KBiSn2O6 (P4/mmm)

KBiSn2O6 was built from KLaZr2O6 (P4/mmm; itself made from SrTiO3 by substitution) by replacing La by Bi, then replacing Zr by Sn.

How was it computed?
We optimised the atoms and lattice with plane-wave PBEsol in GPAW, keeping the symmetry. We then ran the hybrid HSE03 (VASP) on the result. For comparison we relaxed it with the machine-learned potential MACE-MPA-0.

Computing times, on virtual CPUs of a shared server
Method | k-points | One run
PBEsol (GPAW) | 6×6×3 | 1.9 min on 2 CPUs
mBJ (VASP) | 6×6×3 | not given
HSE03 (VASP) | 3×3×2 | not given
MACE-MPA-0 | n/a | under 1 s on 1 CPU
One run is the wall time to compute the 10-atom cell from scratch, at fixed geometry with those k-points, plus any analysis of its bands, orbitals and charges, which differs between methods.

A machine-learned potential finds that this structure, once disturbed, distorts and gains at least 62 meV per atom. The HSE03 k-mesh misses a band edge, which was reached by a step of 0.25 eV along the PBEsol bands. Spin-orbit coupling is left out of the properties listed below, though the crystal holds Bi.

Where are the atoms?
The crystal is tetragonal (P4/mmm). Its primitive cell in fractional coordinates:
a, b, c = 4.045, 4.045, 8.09 Å; α, β, γ = 90°, 90°, 90°
O 0 0.5 0.283
O 0.5 0 0.283
O 0.5 0.5 0
O 0 0.5 0.717
O 0.5 0 0.717
O 0.5 0.5 0.5
K 0 0 0
Sn 0.5 0.5 0.2479
Sn 0.5 0.5 0.7521
Bi 0 0 0.5

What does the calculation predict?
Method | Band gap (eV) | Formation energy (eV/atom) | Volume per atom (Å³) | Bulk modulus (GPa)
PBEsol | 1.70 | −1.560 | 13.24 | n/a
HSE03 | 3.13 | n/a | n/a | n/a
MACE-MPA-0 | n/a | −1.608 | 13.72 | 142

In PBEsol the gap is indirect; the valence edge is mainly O p; the conduction edge is mainly Sn s.

What is known of its stability?
At 0 K, MACE-MPA-0 finds it unstable, with imaginary vibration at the zone centre (down to 144i cm⁻¹).